Monoclinic LiMgSc8Cu2Zn4 from first principles

LiMgSc8Cu2Zn4 was modelled from MgSc4AgZn2 (R-3m) by replacing 50% of the Mg by Li in an ordered pattern, then replacing Ag by Cu.

We optimised the atoms and lattice with plane-wave r2SCAN in VASP, keeping the symmetry. We then ran N12 (VASP) on the result. For comparison we relaxed it with PBEsol (VASP) and the machine-learned potential PET-OMat-S.

Computing times, on virtual CPUs of a shared Intel Xeon server
Method | k-points | One run
r2SCAN (VASP) | 7×4×4 | 5.9 min on 16 CPUs
PBEsol (VASP) | 7×4×4 | 2.7 min on 12 CPUs
N12 (VASP) | 7×4×4 | 10 min on 4 CPUs
PET-OMat-S | n/a | under 1 s on 1 CPU
One run is the wall time to compute the 16-atom cell from scratch, at fixed geometry with those k-points, plus any analysis of its bands, orbitals and charges, which differs between methods.

N12 is a nonseparable gradient functional of the Minnesota family, fitted to molecules and solids. The density of states is a broadened average over interpolated bands, and can be 20% or more from the value at the Fermi level itself.

data_LiMgSc8Cu2Zn4
_symmetry_space_group_name_H-M 'P2/m'
_symmetry_Int_Tables_number 10
_cell_length_a 8.206
_cell_length_b 4.749
_cell_length_c 8.225
_cell_angle_alpha 90
_cell_angle_beta 109.53
_cell_angle_gamma 90
loop_
_atom_site_label
_atom_site_fract_x
_atom_site_fract_y
_atom_site_fract_z
Li1 0 0 0
Mg1 0 0.5 0.5
Sc1 0.3907 0 0.1285
Sc2 0.6053 0.5 0.3666
Sc3 0.8542 0.5 0.1122
Sc4 0.1474 0 0.3762
Zn1 0.2283 0 0.7409
Zn2 0.2317 0.5 0.246
Cu1 0.5 0.5 0
Cu2 0.5 0 0.5

Method | Formation energy (eV/atom) | Volume per atom (Å³) | Bulk modulus (GPa) | Density of states within 0.4 eV of E_F (states/eV per atom)
r2SCAN | −0.270 | 18.88 | n/a | 0.81
PBEsol | −0.236 | 18.33 | n/a | 0.97
PET-OMat-S | −0.243 | 19.06 | 67 | n/a
N12 | n/a | n/a | n/a | 1.02

It has no band gap in r2SCAN, and the states at the Fermi level are mainly Sc d.

At 0 K, PET-OMat-S finds no imaginary vibration in a supercell of 32 atoms.